Crystal record: LaCuP (P63/mmc)

LaCuP was derived from LaPdP (P63/mmc) by replacing Pd by Cu.

PBEsol: plane-wave DFT (VASP), gave the structure
HSE06: hybrid DFT (VASP), at the PBEsol geometry
PET-OMAD-S: machine-learned potential, relaxed for itself
r2SCAN: meta-GGA DFT (VASP), relaxed for itself

Computing times, on virtual CPUs of a shared AMD EPYC server
Method | k-points | One run
PBEsol (VASP) | 9×9×4 | 1.8 min on 1 CPU
r2SCAN (VASP) | 9×9×4 | 4 min on 2 CPUs
HSE06 (VASP) | 8×8×4 | 8.1 min on 16 CPUs
PET-OMAD-S | n/a | under 1 s on 1 CPU
One run is the wall time to compute the 6-atom cell from scratch, at fixed geometry with those k-points, plus any analysis of its bands, orbitals and charges, which differs between methods. HSE06 (VASP) takes its exact exchange from every second k-point along each axis.

The formation energy's elemental references include orthorhombic P. HSE06 tends to make a metal's bands too wide and its moments too large, so a GGA is often nearer to measurement. The density of states is a broadened average over interpolated bands, and can be 20% or more from the value at the Fermi level itself.

Hexagonal, P63/mmc (No. 194), with a = 3.991 Å, c = 8.409 Å
P 2d (2/3, 1/3, 1/4)
Cu 2c (1/3, 2/3, 1/4)
La 2a (0, 0, 0)

Formation energy (eV/atom): PBEsol gives −1.047, PET-OMAD-S gives −1.022, r2SCAN gives −1.134
Volume per atom (Å³): PBEsol gives 19.34, PET-OMAD-S gives 19.22, r2SCAN gives 19.99
Bulk modulus (GPa): PBEsol gives 107, PET-OMAD-S gives 94, r2SCAN gives 102
Density of states at E_F (states/eV per atom): PBEsol gives 0.78, HSE06 gives 0.56, r2SCAN gives 0.71
Shear modulus (GPa): PBEsol gives 68, PET-OMAD-S gives 75, r2SCAN gives 68
Debye temperature from elasticity (K): PBEsol gives 393, PET-OMAD-S gives 409, r2SCAN gives 394
Highest phonon at Γ (cm⁻¹): PBEsol gives 318, PET-OMAD-S gives 319, r2SCAN gives 303

It has no band gap in PBEsol. It has none in HSE06 either. PBEsol in the program GPAW has no result, as it didn't converge within the allowed steps. WC in the program GPAW has no result, as it didn't converge within the allowed steps.

At 0 K, PBEsol finds no imaginary vibration at the zone centre.